Relaxed structures: RbMgSbI6

In RbMgSbI6, every Mg atom was replaced by Ca or Zn. Each began in the structure of RbMgSbI6, and the atoms and the lattice relaxed within its symmetry.

RbMgSbI6 (P312), relaxed in SCAN+rVV10 (VASP):
{"group": "P312", "cell": {"a": 7.675, "c": 7.778}, "sites": [["I", "6l", 0.0118, 0.3777, 0.2777], ["Mg", "1d", "1/3", "2/3", 0.5], ["Rb", "1a", 0, 0, 0], ["Sb", "1f", "2/3", "1/3", 0.5]]}

RbCaSbI6 (P312), relaxed in r2SCAN (our DFT code):
{"group": "P312", "cell": {"a": 7.959, "c": 7.984}, "sites": [["Ca", "1d", "1/3", "2/3", 0.5], ["I", "6l", 0.3731, 0.0086, 0.2768], ["Rb", "1a", 0, 0, 0], ["Sb", "1f", "2/3", "1/3", 0.5]]}

RbZnSbI6 (P312), relaxed in PBEsol (our DFT code):
{"group": "P312", "cell": {"a": 7.486, "c": 8.141}, "sites": [["I", "6l", 0.0197, 0.3745, 0.2944], ["Rb", "1a", 0, 0, 0], ["Sb", "1f", "2/3", "1/3", 0.5], ["Zn", "1d", "1/3", "2/3", 0.5]]}

RbZnSbI6 (P312), relaxed in SCAN+rVV10 (VASP):
{"group": "P312", "cell": {"a": 7.578, "c": 7.889}, "sites": [["I", "6l", 0.019, 0.3773, 0.2859], ["Rb", "1a", 0, 0, 0], ["Sb", "1f", "2/3", "1/3", 0.5], ["Zn", "1d", "1/3", "2/3", 0.5]]}
